Crystal record: HfZrNiSi3 (Amm2)

HfZrNiSi3 was built from HfTiNiSi3 (Amm2; itself made from TiSi2 by substitution) by replacing Ti by Zr.

r2SCAN: meta-GGA DFT (our DFT code), gave the structure
HSE06: hybrid DFT (our DFT code), relaxed for itself
PBEsol: plane-wave DFT (our DFT code), relaxed for itself
MACE-MPA-0: machine-learned potential, relaxed for itself

Computing times, on virtual CPUs of a shared AMD EPYC server
Method | k-points | One run
r2SCAN (our DFT code) | 9×10×9 | 2.3 min on 1 CPU
PBEsol (our DFT code) | 9×10×9 | 65 s on 1 CPU
SCAN (VASP) | 9×10×9 | not given
HSE06 (our DFT code) | 7×8×7 | 87 s on 4 CPUs
MACE-MPA-0 | n/a | under 1 s on 1 CPU
PBEsol+DMFT (w2dynamics) | 10×10×10 | not given
One run is the wall time to compute the 6-atom cell from scratch, at fixed geometry with those k-points, plus any analysis of its bands, orbitals and charges, which differs between methods. DMFT's k-points and times are for primitive cells, which can have fewer atoms, and one run covers its bands and all the iterations of its loop.

The properties listed below are for a state with no moment on Ni. HSE06 tends to make a metal's bands too wide and its moments too large, so a GGA is often nearer to measurement. The density of states is a broadened average over interpolated bands, and can be 20% or more from the value at the Fermi level itself.

The crystal is orthorhombic (Amm2). Its primitive cell in extended XYZ format, in Å:
6
Lattice="0 -3.7157 0 3.6673 0 0 0 1.8579 7.1542" pbc="T T T"
Si 1.834 0 6.513
Si 1.834 -1.858 3.555
Si 0 0 3.571
Zr 1.834 0 1.417
Ni 0 -1.858 0.709
Hf 0 -1.858 5.698

At 0 K, r2SCAN finds no imaginary vibration at the zone centre.

Formation energy (eV/atom): r2SCAN gives −0.477, HSE06 gives −0.497, PBEsol gives −0.563, MACE-MPA-0 gives −0.532
Volume per atom (Å³): r2SCAN gives 16.25, HSE06 gives 16.22, PBEsol gives 15.84, MACE-MPA-0 gives 16.16
Bulk modulus (GPa): HSE06 gives 128, PBEsol gives 133, MACE-MPA-0 gives 125
Density of states at E_F (states/eV per atom): r2SCAN gives 0.59, HSE06 gives 0.43, PBEsol gives 0.59
Shear modulus (GPa): HSE06 gives 59, PBEsol gives 64, MACE-MPA-0 gives 59
Debye temperature from elasticity (K): HSE06 gives 381, PBEsol gives 394, MACE-MPA-0 gives 379
Highest phonon at Γ (cm⁻¹): r2SCAN gives 390, HSE06 gives 383, PBEsol gives 378, MACE-MPA-0 gives 325

It has no band gap in r2SCAN. It has none in HSE06 either. Dynamical mean-field theory (PBEsol+DMFT in w2dynamics; U = 8.5 eV and J = 0.93 eV on Ni d) describes the paramagnet at 600 K. Such results depend on U and J. The paramagnet is a Fermi liquid. It has a mass enhancement of 1.1 and no large unscreened d moment.